Relaxed structures: CdCN2

The amount of Ga in CdCN2 was varied, by putting it in place of one Cd atom in cells of 64, 32 and 16 atoms. In each cell the atoms and the lattice relaxed.

CdCN2 (R-3m), relaxed in rev-vdW-DF2 (VASP):
{"group": "R-3m", "cell": {"a": 3.555, "c": 14.63}, "sites": [["C", "3b", 0, 0, 0.5], ["Cd", "3a", 0, 0, 0], ["N", "6c", 0, 0, 0.4155]]}

CdCN2 (R-3m), relaxed in r2SCAN+D4 (our DFT code):
{"group": "R-3m", "cell": {"a": 3.529, "c": 14.537}, "sites": [["C", "3b", 0, 0, 0.5], ["Cd", "3a", 0, 0, 0], ["N", "6c", 0, 0, 0.4156]]}

Ga substituting for Cd in CdCN2 (R-3m), 6.25% Ga, relaxed in r2SCAN (our DFT code):
{"group": "R-3m", "cell": {"a": 14.115, "c": 14.508}, "sites": [["C", "3b", 0, 0, 0.5], ["C", "9d", 0, 0.5, 0.5], ["C", "18g", 0, 0.2507, 0.5], ["C", "18h", 0.0769, 0.1539, 0.1625], ["Cd", "9e", 0, 0.5, 0], ["Cd", "18f", 0, 0.2473, 0], ["Cd", "18h", 0.0836, 0.1672, 0.6667], ["Ga", "3a", 0, 0, 0], ["N", "6c", 0, 0, 0.4153], ["N", "18h", 0.0012, 0.5006, 0.5847], ["N", "18h", 0.0728, 0.1456, 0.0775], ["N", "18h", 0.0825, 0.1649, 0.2462], ["N", "36i", 0.0009, 0.2514, 0.5847]]}

Ga substituting for Cd in CdCN2 (R-3m), 6.25% Ga, relaxed in PBEsol (our DFT code):
{"group": "R-3m", "cell": {"a": 14.03, "c": 14.472}, "sites": [["C", "3b", 0, 0, 0.5], ["C", "9d", 0, 0.5, 0.5], ["C", "18g", 0, 0.2507, 0.5], ["C", "18h", 0.077, 0.154, 0.1629], ["Cd", "9e", 0, 0.5, 0], ["Cd", "18f", 0, 0.2474, 0], ["Cd", "18h", 0.0836, 0.1673, 0.6665], ["Ga", "3a", 0, 0, 0], ["N", "6c", 0, 0, 0.4146], ["N", "18h", 0.0012, 0.5006, 0.5853], ["N", "18h", 0.0731, 0.1463, 0.0772], ["N", "18h", 0.0824, 0.1648, 0.2472], ["N", "36i", 0.0007, 0.2513, 0.5853]]}

Ga substituting for Cd in CdCN2 (R-3m), 6.25% Ga, relaxed in r2SCAN+D4 (our DFT code):
{"group": "R-3m", "cell": {"a": 14.041, "c": 14.497}, "sites": [["C", "3b", 0, 0, 0.5], ["C", "9d", 0, 0.5, 0.5], ["C", "18g", 0, 0.2507, 0.5], ["C", "18h", 0.077, 0.154, 0.1625], ["Cd", "9e", 0, 0.5, 0], ["Cd", "18f", 0, 0.2473, 0], ["Cd", "18h", 0.0836, 0.1672, 0.6668], ["Ga", "3a", 0, 0, 0], ["N", "6c", 0, 0, 0.4153], ["N", "18h", 0.0011, 0.5005, 0.5847], ["N", "18h", 0.0728, 0.1457, 0.0774], ["N", "18h", 0.0826, 0.1652, 0.2462], ["N", "36i", 0.001, 0.2514, 0.5847]]}

Ga substituting for Cd in CdCN2 (R-3m), 12.5% Ga, relaxed in r2SCAN (our DFT code):
{"group": "R-3m", "cell": {"a": 7.013, "c": 28.985}, "sites": [["C", "6c", 0, 0, 0.2506], ["C", "18h", 0.0208, 0.5104, 0.7485], ["Cd", "3b", 0, 0, 0.5], ["Cd", "9d", 0, 0.5, 0.5], ["Cd", "9e", 0, 0.5, 0], ["Ga", "3a", 0, 0, 0], ["N", "6c", 0, 0, 0.2083], ["N", "6c", 0, 0, 0.293], ["N", "18h", 0.0029, 0.5015, 0.7906], ["N", "18h", 0.0323, 0.5162, 0.7058]]}

Ga substituting for Cd in CdCN2 (R-3m), 12.5% Ga, relaxed in PBEsol (our DFT code):
{"group": "R-3m", "cell": {"a": 6.965, "c": 28.943}, "sites": [["C", "6c", 0, 0, 0.2506], ["C", "18h", 0.0216, 0.5108, 0.7486], ["Cd", "3b", 0, 0, 0.5], ["Cd", "9d", 0, 0.5, 0.5], ["Cd", "9e", 0, 0.5, 0], ["Ga", "3a", 0, 0, 0], ["N", "6c", 0, 0, 0.2081], ["N", "6c", 0, 0, 0.2933], ["N", "18h", 0.0033, 0.5017, 0.791], ["N", "18h", 0.0317, 0.5158, 0.7057]]}

Ga substituting for Cd in CdCN2 (R-3m), 12.5% Ga, relaxed in r2SCAN+D4 (our DFT code):
{"group": "R-3m", "cell": {"a": 6.972, "c": 28.978}, "sites": [["C", "6c", 0, 0, 0.2505], ["C", "18h", 0.0199, 0.51, 0.7484], ["Cd", "3b", 0, 0, 0.5], ["Cd", "9d", 0, 0.5, 0.5], ["Cd", "9e", 0, 0.5, 0], ["Ga", "3a", 0, 0, 0], ["N", "6c", 0, 0, 0.2083], ["N", "6c", 0, 0, 0.2929], ["N", "18h", 0.0024, 0.5012, 0.7905], ["N", "18h", 0.0314, 0.5157, 0.7058]]}

Ga substituting for Cd in CdCN2 (R-3m), 25% Ga, relaxed in r2SCAN (our DFT code):
{"group": "R-3m", "cell": {"a": 6.971, "c": 14.467}, "sites": [["C", "3b", 0, 0, 0.5], ["C", "9d", 0, 0.5, 0.5], ["Cd", "9e", 0, 0.5, 0], ["Ga", "3a", 0, 0, 0], ["N", "6c", 0, 0, 0.4154], ["N", "18h", 0.0156, 0.5078, 0.585]]}

Ga substituting for Cd in CdCN2 (R-3m), 25% Ga, relaxed in PBEsol (our DFT code):
{"group": "R-3m", "cell": {"a": 6.925, "c": 14.443}, "sites": [["C", "3b", 0, 0, 0.5], ["C", "9d", 0, 0.5, 0.5], ["Cd", "9e", 0, 0.5, 0], ["Ga", "3a", 0, 0, 0], ["N", "6c", 0, 0, 0.4148], ["N", "18h", 0.0159, 0.5079, 0.5856]]}

Ga substituting for Cd in CdCN2 (R-3m), 25% Ga, relaxed in rev-vdW-DF2 (VASP):
{"group": "R-3m", "cell": {"a": 6.994, "c": 14.564}, "sites": [["C", "3b", 0, 0, 0.5], ["C", "9d", 0, 0.5, 0.5], ["Cd", "9e", 0, 0.5, 0], ["Ga", "3a", 0, 0, 0], ["N", "6c", 0, 0, 0.4154], ["N", "18h", 0.0144, 0.5072, 0.585]]}

Ga substituting for Cd in CdCN2 (R-3m), 25% Ga, relaxed in r2SCAN+D4 (our DFT code):
{"group": "R-3m", "cell": {"a": 6.93, "c": 14.446}, "sites": [["C", "3b", 0, 0, 0.5], ["C", "9d", 0, 0.5, 0.5], ["Cd", "9e", 0, 0.5, 0], ["Ga", "3a", 0, 0, 0], ["N", "6c", 0, 0, 0.4153], ["N", "18h", 0.0168, 0.5084, 0.5851]]}

Ga substituting for Cd in CdCN2 (R-3m), 25% Ga, relaxed in HSE06 (our DFT code):
{"group": "R-3m", "cell": {"a": 7.027, "c": 14.43}, "sites": [["C", "3b", 0, 0, 0.5], ["C", "9d", 0, 0.5, 0.5], ["Cd", "9e", 0, 0.5, 0], ["Ga", "3a", 0, 0, 0], ["N", "6c", 0, 0, 0.4154], ["N", "18h", 0.0129, 0.5065, 0.5849]]}
